Relaxed structures: Ti2AlC

Biaxial strain was applied to Ti2AlC in the (10-10) plane. Positive strain is tensile. The atoms and the rest of the lattice relaxed, so that the only stress is the imposed one.

Ti2AlC (P63/mmc), relaxed in optPBE-vdW (VASP):
{"group": "P6_3/mmc", "cell": {"a": 3.078, "c": 13.743}, "sites": [["Al", "2c", "1/3", "2/3", 0.25], ["C", "2a", 0, 0, 0], ["Ti", "4f", "1/3", "2/3", 0.5837]]}

Ti2AlC (P63/mmc), relaxed in HSE03 (our DFT code):
{"group": "P6_3/mmc", "cell": {"a": 3.046, "c": 13.659}, "sites": [["Al", "2c", "1/3", "2/3", 0.25], ["C", "2a", 0, 0, 0], ["Ti", "4f", "1/3", "2/3", 0.5833]]}

Ti2AlC (P63/mmc), +1.5% biaxial strain in the (10-10) plane, relaxed in r2SCAN (our DFT code):
{"group": "Cmcm", "cell": {"a": 3.101, "b": 5.262, "c": 13.922}, "sites": [["Al", "4c", 0, 0.33, 0.75], ["C", "4a", 0, 0, 0], ["Ti", "8f", 0, 0.3337, 0.0826]]}

Ti2AlC (P63/mmc), +1.5% biaxial strain in the (10-10) plane, relaxed in PBEsol (our DFT code):
{"group": "Cmcm", "cell": {"a": 3.083, "b": 5.231, "c": 13.839}, "sites": [["Al", "4c", 0, 0.3296, 0.75], ["C", "4a", 0, 0, 0], ["Ti", "8f", 0, 0.334, 0.0824]]}

Ti2AlC (P63/mmc), +1.5% biaxial strain in the (10-10) plane, relaxed in optPBE-vdW (VASP):
{"group": "Cmcm", "cell": {"a": 3.124, "b": 5.301, "c": 13.951}, "sites": [["Al", "4c", 0, 0.3302, 0.75], ["C", "4a", 0, 0, 0], ["Ti", "8f", 0, 0.3339, 0.0828]]}

Ti2AlC (P63/mmc), +1.5% biaxial strain in the (10-10) plane, relaxed in HSE06 (our DFT code):
{"group": "Cmcm", "cell": {"a": 3.09, "b": 5.244, "c": 13.853}, "sites": [["Al", "4c", 0, 0.3303, 0.75], ["C", "4a", 0, 0, 0], ["Ti", "8f", 0, 0.3336, 0.0823]]}

Ti2AlC (P63/mmc), +1.5% biaxial strain in the (10-10) plane, relaxed in HSE03 (our DFT code):
{"group": "Cmcm", "cell": {"a": 3.092, "b": 5.247, "c": 13.864}, "sites": [["Al", "4c", 0, 0.3302, 0.75], ["C", "4a", 0, 0, 0], ["Ti", "8f", 0, 0.3336, 0.0823]]}

Ti2AlC (P63/mmc), +3% biaxial strain in the (10-10) plane, relaxed in r2SCAN (our DFT code):
{"group": "Cmcm", "cell": {"a": 3.146, "b": 5.236, "c": 14.128}, "sites": [["Al", "4c", 0, 0.327, 0.75], ["C", "4a", 0, 0, 0], ["Ti", "8f", 0, 0.334, 0.0817]]}

Ti2AlC (P63/mmc), +3% biaxial strain in the (10-10) plane, relaxed in PBEsol (our DFT code):
{"group": "Cmcm", "cell": {"a": 3.129, "b": 5.203, "c": 14.044}, "sites": [["Al", "4c", 0, 0.3263, 0.75], ["C", "4a", 0, 0, 0], ["Ti", "8f", 0, 0.3345, 0.0815]]}

Ti2AlC (P63/mmc), +3% biaxial strain in the (10-10) plane, relaxed in optPBE-vdW (VASP):
{"group": "Cmcm", "cell": {"a": 3.17, "b": 5.273, "c": 14.157}, "sites": [["Al", "4c", 0, 0.3276, 0.75], ["C", "4a", 0, 0, 0], ["Ti", "8f", 0, 0.3343, 0.0819]]}

Ti2AlC (P63/mmc), +3% biaxial strain in the (10-10) plane, relaxed in HSE06 (our DFT code):
{"group": "Cmcm", "cell": {"a": 3.135, "b": 5.216, "c": 14.058}, "sites": [["Al", "4c", 0, 0.3275, 0.75], ["C", "4a", 0, 0, 0], ["Ti", "8f", 0, 0.3339, 0.0813]]}

Ti2AlC (P63/mmc), +3% biaxial strain in the (10-10) plane, relaxed in HSE03 (our DFT code):
{"group": "Cmcm", "cell": {"a": 3.137, "b": 5.219, "c": 14.069}, "sites": [["Al", "4c", 0, 0.3274, 0.75], ["C", "4a", 0, 0, 0], ["Ti", "8f", 0, 0.3339, 0.0813]]}

Ti2AlC (P63/mmc), +4.5% biaxial strain in the (10-10) plane, relaxed in r2SCAN (our DFT code):
{"group": "Cmcm", "cell": {"a": 3.192, "b": 5.21, "c": 14.334}, "sites": [["Al", "4c", 0, 0.3246, 0.75], ["C", "4a", 0, 0, 0], ["Ti", "8f", 0, 0.3343, 0.0807]]}

Ti2AlC (P63/mmc), +4.5% biaxial strain in the (10-10) plane, relaxed in PBEsol (our DFT code):
{"group": "Cmcm", "cell": {"a": 3.174, "b": 5.178, "c": 14.248}, "sites": [["Al", "4c", 0, 0.3238, 0.75], ["C", "4a", 0, 0, 0], ["Ti", "8f", 0, 0.335, 0.0805]]}

Ti2AlC (P63/mmc), +4.5% biaxial strain in the (10-10) plane, relaxed in optPBE-vdW (VASP):
{"group": "Cmcm", "cell": {"a": 3.216, "b": 5.247, "c": 14.364}, "sites": [["Al", "4c", 0, 0.3256, 0.75], ["C", "4a", 0, 0, 0], ["Ti", "8f", 0, 0.3347, 0.0809]]}

Ti2AlC (P63/mmc), +4.5% biaxial strain in the (10-10) plane, relaxed in HSE06 (our DFT code):
{"group": "Cmcm", "cell": {"a": 3.181, "b": 5.192, "c": 14.263}, "sites": [["Al", "4c", 0, 0.3255, 0.75], ["C", "4a", 0, 0, 0], ["Ti", "8f", 0, 0.3341, 0.0804]]}

Ti2AlC (P63/mmc), +4.5% biaxial strain in the (10-10) plane, relaxed in HSE03 (our DFT code):
{"group": "Cmcm", "cell": {"a": 3.183, "b": 5.195, "c": 14.274}, "sites": [["Al", "4c", 0, 0.3255, 0.75], ["C", "4a", 0, 0, 0], ["Ti", "8f", 0, 0.3341, 0.0804]]}

Ti2AlC (P63/mmc), +4.5% biaxial strain in the (10-10) plane, other dimensions held, relaxed in r2SCAN (our DFT code):
{"group": "Cmcm", "cell": {"a": 3.192, "b": 5.291, "c": 14.334}, "sites": [["Al", "4c", 0, 0.3277, 0.75], ["C", "4a", 0, 0, 0], ["Ti", "8f", 0, 0.3338, 0.0803]]}

Ti2AlC (P63/mmc), +4.5% biaxial strain in the (10-10) plane, other dimensions held, relaxed in PBEsol (our DFT code):
{"group": "Cmcm", "cell": {"a": 3.174, "b": 5.261, "c": 14.248}, "sites": [["Al", "4c", 0, 0.3271, 0.75], ["C", "4a", 0, 0, 0], ["Ti", "8f", 0, 0.3344, 0.0801]]}

Ti2AlC (P63/mmc), +4.5% biaxial strain in the (10-10) plane, other dimensions held, relaxed in optPBE-vdW (VASP):
{"group": "Cmcm", "cell": {"a": 3.216, "b": 5.33, "c": 14.364}, "sites": [["Al", "4c", 0, 0.3284, 0.75], ["C", "4a", 0, 0, 0], ["Ti", "8f", 0, 0.3341, 0.0805]]}

Ti2AlC (P63/mmc), +4.5% biaxial strain in the (10-10) plane, other dimensions held, relaxed in HSE06 (our DFT code):
{"group": "Cmcm", "cell": {"a": 3.181, "b": 5.272, "c": 14.263}, "sites": [["Al", "4c", 0, 0.3283, 0.75], ["C", "4a", 0, 0, 0], ["Ti", "8f", 0, 0.3336, 0.08]]}

Ti2AlC (P63/mmc), +4.5% biaxial strain in the (10-10) plane, other dimensions held, relaxed in HSE03 (our DFT code):
{"group": "Cmcm", "cell": {"a": 3.183, "b": 5.276, "c": 14.274}, "sites": [["Al", "4c", 0, 0.3282, 0.75], ["C", "4a", 0, 0, 0], ["Ti", "8f", 0, 0.3336, 0.08]]}
